Relaxed structures: BiO2

In BiO2, one Bi atom in 12 (6-fold site) was replaced by Cr, Pd or Ir. All runs used one cell of 36 atoms, in which the atoms and the lattice relaxed.

BiO2 (P-1), relaxed in r2SCAN:
{"group": "P-1", "cell": {"a": 5.164, "b": 5.605, "c": 6.726, "alpha": 106.15, "beta": 112.57, "gamma": 90.0}, "sites": [["Bi", "1f", 0.5, 0, 0.5], ["Bi", "1g", 0, 0.5, 0.5], ["Bi", "2i", 0.2291, 0.25, 0.9999], ["O", "2i", 0.0094, 0.476, 0.1872], ["O", "2i", 0.1779, 0.9759, 0.1871], ["O", "2i", 0.2628, 0.8439, 0.6425], ["O", "2i", 0.3795, 0.3439, 0.6424]]}

BiO2 (P-1), relaxed in PBEsol:
{"group": "P-1", "cell": {"a": 5.198, "b": 5.584, "c": 6.681, "alpha": 106.96, "beta": 112.88, "gamma": 90.0}, "sites": [["Bi", "1f", 0.5, 0, 0.5], ["Bi", "1g", 0, 0.5, 0.5], ["Bi", "2i", 0.2365, 0.2499, 0.9999], ["O", "2i", 0.0127, 0.4812, 0.188], ["O", "2i", 0.1756, 0.981, 0.1879], ["O", "2i", 0.2682, 0.8494, 0.6525], ["O", "2i", 0.3842, 0.3493, 0.6525]]}

Cr substituting for Bi (6-fold site) in BiO2 (P-1), 1 in 12, spin-polarized, relaxed in r2SCAN:
36
Lattice="-4.4334 -2.4629 -5.3371 1.6128 5.1766 -5.393 7.8071 -2.5817 -5.2749" pbc="T T T"
Bi 4.619 -1.035 -14.724
O 5.618 0.433 -13.347
O 3.026 -0.281 -13.214
Bi 3.937 1.282 -12.011
O -1.671 2.244 -10.98
O 4.522 -0.423 -10.806
Bi 0.232 1.438 -10.669
O 2.16 0.613 -10.508
O 5.271 2.225 -9.883
O -0.93 -0.173 -9.839
O 5.282 -2.967 -9.568
Bi 2.782 -1.082 -9.373
O 0.574 -2.731 -8.856
O 0.407 2.567 -8.904
O 6.693 -0.285 -8.841
Cr 5.54 -3.697 -8.152
O 3.716 0.397 -8.08
Bi -0.608 -1.217 -8.001
Bi 5.575 1.324 -7.996
O 1.234 -0.244 -7.945
O 4.399 2.864 -7.154
O 4.561 -2.456 -7.106
O -1.795 0.283 -7.079
Bi 2.177 1.221 -6.596
O -0.101 3.073 -6.271
O 5.873 0.314 -6.159
O -0.24 -2.166 -6.149
Bi -1.284 1.615 -5.552
O 2.819 -0.534 -5.515
Bi 4.743 -1.324 -5.335
O 0.434 0.489 -5.207
O 6.698 -1.984 -4.997
Bi 1.009 -1.202 -4.02
O 1.939 0.402 -2.84
O -0.565 -0.415 -2.553
Bi 0.324 1.182 -1.433

Cr substituting for Bi (6-fold site) in BiO2 (P-1), 1 in 12, spin-polarized, relaxed in PBEsol:
36
Lattice="-4.362 -2.4674 -5.2808 1.6242 5.2124 -5.3793 7.7713 -2.599 -5.2882" pbc="T T T"
O 5.697 0.427 -13.276
O 3.079 -0.247 -13.187
Bi 3.988 1.323 -11.963
O -1.622 2.242 -10.941
O 4.539 -0.412 -10.758
Bi 0.283 1.453 -10.615
O 2.225 0.642 -10.47
O 5.243 2.234 -9.89
O -0.914 -0.181 -9.809
O 5.212 -2.967 -9.596
Bi 2.796 -1.108 -9.351
Bi 9.002 1.393 -9.411
O 0.453 2.661 -8.869
O 0.672 -2.719 -8.784
O 6.747 -0.274 -8.802
Cr 5.518 -3.685 -8.171
O 1.25 -0.178 -7.967
O 3.748 0.347 -8
Bi 5.572 1.332 -7.987
Bi -0.554 -1.211 -7.944
O 4.353 2.874 -7.17
O 4.549 -2.503 -7.11
O -1.783 0.293 -7.049
Bi 2.208 1.256 -6.549
O 0.018 3.08 -6.166
O -0.151 -2.183 -6.095
O 5.91 0.335 -6.126
O 2.8 -0.557 -5.488
Bi -1.238 1.626 -5.513
Bi 4.738 -1.325 -5.325
O 0.462 0.465 -5.2
O 6.695 -1.985 -4.991
Bi 1.008 -1.239 -3.996
O 1.927 0.399 -2.822
O -0.59 -0.38 -2.554
Bi 0.335 1.223 -1.422

Pd substituting for Bi (6-fold site) in BiO2 (P-1), 1 in 12, spin-polarized, relaxed in r2SCAN:
{"group": "P-1", "cell": {"a": 7.344, "b": 7.548, "c": 9.82, "alpha": 111.77, "beta": 90.32, "gamma": 98.12}, "sites": [["Bi", "1e", 0.5, 0.5, 0], ["Bi", "2i", 0.0039, 0.7625, 0.0055], ["Bi", "2i", 0.1617, 0.3311, 0.6666], ["Bi", "2i", 0.1719, 0.8348, 0.6695], ["Bi", "2i", 0.3347, 0.4287, 0.3406], ["Bi", "2i", 0.3414, 0.9068, 0.3171], ["O", "2i", 0.037, 0.5738, 0.6863], ["O", "2i", 0.0439, 0.948, 0.8659], ["O", "2i", 0.0589, 0.7741, 0.2389], ["O", "2i", 0.0798, 0.1771, 0.4418], ["O", "2i", 0.2435, 0.4819, 0.894], ["O", "2i", 0.2874, 0.7221, 0.4666], ["O", "2i", 0.2926, 0.8884, 0.0822], ["O", "2i", 0.2976, 0.0974, 0.6527], ["O", "2i", 0.3781, 0.2325, 0.0191], ["O", "2i", 0.3821, 0.4466, 0.5782], ["O", "2i", 0.3863, 0.6141, 0.2028], ["O", "2i", 0.4229, 0.8528, 0.7852], ["Pd", "1d", 0.5, 0, 0]]}

Pd substituting for Bi (6-fold site) in BiO2 (P-1), 1 in 12, spin-polarized, relaxed in PBEsol:
{"group": "P-1", "cell": {"a": 7.247, "b": 7.55, "c": 9.818, "alpha": 68.19, "beta": 89.99, "gamma": 82.61}, "sites": [["Bi", "1e", 0.5, 0.5, 0], ["Bi", "2i", 0.0005, 0.2418, 0.0036], ["Bi", "2i", 0.1617, 0.6692, 0.6664], ["Bi", "2i", 0.1721, 0.166, 0.6695], ["Bi", "2i", 0.3321, 0.5762, 0.3381], ["Bi", "2i", 0.3428, 0.0888, 0.3184], ["O", "2i", 0.0297, 0.4252, 0.6888], ["O", "2i", 0.0412, 0.0534, 0.8662], ["O", "2i", 0.0576, 0.2235, 0.2382], ["O", "2i", 0.0864, 0.8245, 0.4391], ["O", "2i", 0.2372, 0.517, 0.8969], ["O", "2i", 0.2867, 0.2773, 0.4649], ["O", "2i", 0.2948, 0.1168, 0.0808], ["O", "2i", 0.3037, 0.9042, 0.6507], ["O", "2i", 0.3724, 0.7681, 0.0213], ["O", "2i", 0.3795, 0.5463, 0.5791], ["O", "2i", 0.3878, 0.3865, 0.2048], ["O", "2i", 0.4295, 0.1466, 0.785], ["Pd", "1d", 0.5, 0, 0]]}

Ir substituting for Bi (6-fold site) in BiO2 (P-1), 1 in 12, spin-polarized, relaxed in r2SCAN:
{"group": "P-1", "cell": {"a": 7.4, "b": 7.55, "c": 9.837, "alpha": 111.86, "beta": 90.5, "gamma": 98.18}, "sites": [["Bi", "1e", 0.5, 0.5, 0], ["Bi", "2i", 0.0104, 0.7628, 0.0054], ["Bi", "2i", 0.162, 0.3308, 0.667], ["Bi", "2i", 0.1705, 0.8354, 0.6704], ["Bi", "2i", 0.3326, 0.4309, 0.3446], ["Bi", "2i", 0.3394, 0.9058, 0.3195], ["Ir", "1d", 0.5, 0, 0], ["O", "2i", 0.0386, 0.5732, 0.6867], ["O", "2i", 0.0457, 0.95, 0.8675], ["O", "2i", 0.0592, 0.7735, 0.2394], ["O", "2i", 0.0801, 0.1791, 0.4419], ["O", "2i", 0.2451, 0.4808, 0.8943], ["O", "2i", 0.2867, 0.7215, 0.4677], ["O", "2i", 0.2923, 0.895, 0.0835], ["O", "2i", 0.2956, 0.0969, 0.6516], ["O", "2i", 0.3827, 0.4475, 0.5795], ["O", "2i", 0.3852, 0.6127, 0.2016], ["O", "2i", 0.3885, 0.2248, 0.0154], ["O", "2i", 0.4225, 0.8623, 0.7883]]}

Ir substituting for Bi (6-fold site) in BiO2 (P-1), 1 in 12, spin-polarized, relaxed in PBEsol:
{"group": "P-1", "cell": {"a": 7.309, "b": 7.541, "c": 9.85, "alpha": 111.7, "beta": 90.26, "gamma": 97.54}, "sites": [["Bi", "1e", 0.5, 0.5, 0], ["Bi", "2i", 0.0058, 0.7586, 0.005], ["Bi", "2i", 0.1622, 0.3319, 0.6675], ["Bi", "2i", 0.1683, 0.8358, 0.6702], ["Bi", "2i", 0.3283, 0.4279, 0.3438], ["Bi", "2i", 0.3417, 0.9079, 0.32], ["Ir", "1d", 0.5, 0, 0], ["O", "2i", 0.0283, 0.5727, 0.6862], ["O", "2i", 0.0403, 0.9469, 0.8674], ["O", "2i", 0.058, 0.7787, 0.2401], ["O", "2i", 0.0871, 0.1766, 0.4408], ["O", "2i", 0.2366, 0.4825, 0.8962], ["O", "2i", 0.2892, 0.7255, 0.4676], ["O", "2i", 0.2954, 0.8871, 0.0806], ["O", "2i", 0.3027, 0.0971, 0.6511], ["O", "2i", 0.3789, 0.2216, 0.0158], ["O", "2i", 0.3796, 0.4576, 0.5817], ["O", "2i", 0.3845, 0.611, 0.2046], ["O", "2i", 0.4252, 0.8624, 0.7924]]}
